Trigonal Pb2ZnSe3 from first principles

Pb2ZnSe3 was modelled from Pb2CdTe3 (P-3m1; itself made from PbTe by substitution) by replacing Te by Se, then replacing Cd by Zn.

PBE: plane-wave DFT (VASP), gave the structure
PET-MAD-S 1.6: machine-learned potential, relaxed for itself

Computing times, on virtual CPUs of a shared server
Method | k-points | One run
PBE (VASP) | 10×10×4 | 89 s on 1 CPU
PET-MAD-S 1.6 | n/a | under 1 s on 1 CPU
One run is the wall time to compute the 6-atom cell from scratch, at fixed geometry with those k-points, plus any analysis of its bands, orbitals and charges, which differs between methods.

A machine-learned potential finds that this structure, once disturbed, distorts and gains at least 76 meV per atom. The density of states is a broadened average over interpolated bands, and can be 20% or more from the value at the Fermi level itself. The orbitals' densities at the program's own Fermi level add up to more than the PBE density of states. Two such values in three are over 10% too low, and some by half.

The crystal is trigonal (P-3m1). Its primitive cell in POSCAR format:
Pb2ZnSe3
1.0
4.1782 0 0
-2.0891 3.6185 0
0 0 10.3925
Zn Se Pb
1 3 2
Direct
0 0 0.5
0 0 0
0.6667 0.3333 0.6328
0.3333 0.6667 0.3672
0.3333 0.6667 0.819
0.6667 0.3333 0.181

Method | Formation energy (eV/atom) | Volume per atom (Å³) | Density of states at E_F (states/eV per atom) | Highest phonon at Γ (cm⁻¹)
PBE | −0.473 | 26.19 | 0.01 | n/a
PET-MAD-S 1.6 | −0.599 | 25.55 | n/a | 168

It has no band gap in PBE.

At 0 K, PBE finds almost no stiffness against one strain.